Relaxed structures: ZnSnCl6

Biaxial strain was applied to ZnSnCl6 in the (0001) plane. Positive strain is tensile. The atoms and the rest of the lattice relaxed, so that the only stress is the imposed one.

ZnSnCl6 (R-3), -1.5% biaxial strain in the (0001) plane, relaxed in HSE06 (VASP):
{"group": "R-3", "cell": {"a": 6.134, "c": 17.004}, "sites": [["Cl", "18f", 0.0035, 0.66, 0.2497], ["Sn", "3b", 0, 0, 0.5], ["Zn", "3a", 0, 0, 0]]}

ZnSnCl6 (R-3), -1.5% biaxial strain in the (0001) plane, relaxed in PBEsol (VASP):
{"group": "R-3", "cell": {"a": 6.043, "c": 16.843}, "sites": [["Cl", "18f", 0.0003, 0.3343, 0.7493], ["Sn", "3b", 0, 0, 0.5], ["Zn", "3a", 0, 0, 0]]}

ZnSnCl6 (R-3), -1.5% biaxial strain in the (0001) plane, relaxed in r2SCAN (VASP):
{"group": "R-3", "cell": {"a": 6.074, "c": 16.978}, "sites": [["Cl", "18f", 0.0013, 0.6638, 0.2502], ["Sn", "3b", 0, 0, 0.5], ["Zn", "3a", 0, 0, 0]]}

ZnSnCl6 (R-3), +1.5% biaxial strain in the (0001) plane, relaxed in HSE06 (VASP):
{"group": "R-3", "cell": {"a": 6.321, "c": 16.697}, "sites": [["Cl", "18f", 0.0048, 0.6494, 0.25], ["Sn", "3b", 0, 0, 0.5], ["Zn", "3a", 0, 0, 0]]}

ZnSnCl6 (R-3), +1.5% biaxial strain in the (0001) plane, relaxed in PBEsol (VASP):
{"group": "R-3", "cell": {"a": 6.227, "c": 16.523}, "sites": [["Cl", "18f", 0.0009, 0.3453, 0.251], ["Sn", "3b", 0, 0, 0.5], ["Zn", "3a", 0, 0, 0]]}

ZnSnCl6 (R-3), +1.5% biaxial strain in the (0001) plane, relaxed in r2SCAN (VASP):
{"group": "R-3", "cell": {"a": 6.259, "c": 16.663}, "sites": [["Cl", "18f", 0.0025, 0.6542, 0.2504], ["Sn", "3b", 0, 0, 0.5], ["Zn", "3a", 0, 0, 0]]}

ZnSnCl6 (R-3), +3% biaxial strain in the (0001) plane, relaxed in HSE06 (VASP):
{"group": "R-3", "cell": {"a": 6.415, "c": 16.554}, "sites": [["Cl", "18f", 0.0054, 0.3618, 0.2502], ["Sn", "3b", 0, 0, 0.5], ["Zn", "3a", 0, 0, 0]]}

ZnSnCl6 (R-3), +3% biaxial strain in the (0001) plane, relaxed in PBEsol (VASP):
{"group": "R-3", "cell": {"a": 6.319, "c": 16.373}, "sites": [["Cl", "18f", 0.0014, 0.3516, 0.2511], ["Sn", "3b", 0, 0, 0.5], ["Zn", "3a", 0, 0, 0]]}

ZnSnCl6 (R-3), +3% biaxial strain in the (0001) plane, relaxed in r2SCAN (VASP):
{"group": "R-3", "cell": {"a": 6.352, "c": 16.511}, "sites": [["Cl", "18f", 0.003, 0.3544, 0.2506], ["Sn", "3b", 0, 0, 0.5], ["Zn", "3a", 0, 0, 0]]}

ZnSnCl6 (R-3), +3% biaxial strain in the (0001) plane, other dimensions held, relaxed in HSE06 (VASP):
{"group": "R-3", "cell": {"a": 6.415, "c": 16.832}, "sites": [["Cl", "18f", 0.0053, 0.3641, 0.2498], ["Sn", "3b", 0, 0, 0.5], ["Zn", "3a", 0, 0, 0]]}

ZnSnCl6 (R-3), +3% biaxial strain in the (0001) plane, other dimensions held, relaxed in PBEsol (VASP):
{"group": "R-3", "cell": {"a": 6.319, "c": 16.677}, "sites": [["Cl", "18f", 0.0014, 0.3542, 0.2508], ["Sn", "3b", 0, 0, 0.5], ["Zn", "3a", 0, 0, 0]]}

ZnSnCl6 (R-3), +3% biaxial strain in the (0001) plane, other dimensions held, relaxed in r2SCAN (VASP):
{"group": "R-3", "cell": {"a": 6.352, "c": 16.822}, "sites": [["Cl", "18f", 0.003, 0.3568, 0.2503], ["Sn", "3b", 0, 0, 0.5], ["Zn", "3a", 0, 0, 0]]}
